Computed properties of HfTaNb2Ge2 (I4mm)

HfTaNb2Ge2 was derived from HfTiNb2Ge2 (I4mm) by replacing Ti by Ta.

r2SCAN: meta-GGA DFT (our DFT code), gave the structure
HSE06: hybrid DFT (our DFT code), relaxed for itself
PBEsol: plane-wave DFT (our DFT code), relaxed for itself

Computing times, on virtual CPUs of a shared AMD EPYC server
Method | k-points | One run
r2SCAN (our DFT code) | 10×10×10 | 86 s on 1 CPU
PBEsol (our DFT code) | 10×10×10 | 57 s on 1 CPU
OFR2 (VASP) | 10×10×10 | not given
r2SCAN+SOC (our DFT code) | 10×10×10 | 1.7 min on 2 CPUs
HSE06 (our DFT code) | 8×8×8 | 40 s on 8 CPUs
PBEsol+DMFT (w2dynamics) | 10×10×10 | not given
One run is the wall time to compute the 6-atom cell from scratch, at fixed geometry with those k-points, plus any analysis of its bands, orbitals and charges, which differs between methods. DMFT's k-points and times are for primitive cells, which can have fewer atoms, and one run covers its bands and all the iterations of its loop.

HSE06 tends to make a metal's bands too wide and its moments too large, so a GGA is often nearer to measurement. The density of states is a broadened average over interpolated bands, and can be 20% or more from the value at the Fermi level itself.

The crystal is tetragonal (I4mm). Its primitive cell in JSON:
{"lattice_angstrom": [[-3.817, 0.0, 0.0], [0.0, 3.817, 0.0], [1.9085, -1.9085, -7.2709]], "species": ["Ta", "Ge", "Ge", "Nb", "Nb", "Hf"], "fractional": [[0.6477, 0.6477, 0.2953], [0.4603, 0.4603, 0.9206], [0.1847, 0.1847, 0.3695], [0.8216, 0.3216, 0.6432], [0.3216, 0.8216, 0.6432], [0.0003, 0.0003, 0.0007]]}

At 0 K, r2SCAN finds no imaginary vibration at the zone centre, though the machine-learned potential PET-MAD-S 1.6 finds almost no stiffness against one strain.

Formation energy (eV/atom): r2SCAN gives −0.519, HSE06 gives −0.587, PBEsol gives −0.511
Volume per atom (Å³): r2SCAN gives 17.66, HSE06 gives 17.57, PBEsol gives 17.29
Bulk modulus (GPa): HSE06 gives 178, PBEsol gives 177
Density of states at E_F (states/eV per atom): r2SCAN gives 0.34, HSE06 gives 0.30, PBEsol gives 0.40
Shear modulus (GPa): HSE06 gives 66, PBEsol gives 62

It has no band gap in r2SCAN, and the states at the Fermi level are mainly Nb d and Ta d. It has none in HSE06 either. Dynamical mean-field theory (PBEsol+DMFT in w2dynamics; U = 3 eV and J = 0.48 eV on Nb d) describes the paramagnet at 600 K. Such results depend on U and J. The paramagnet is a Fermi liquid. It has a mass enhancement of 1.0 and no large unscreened d moment.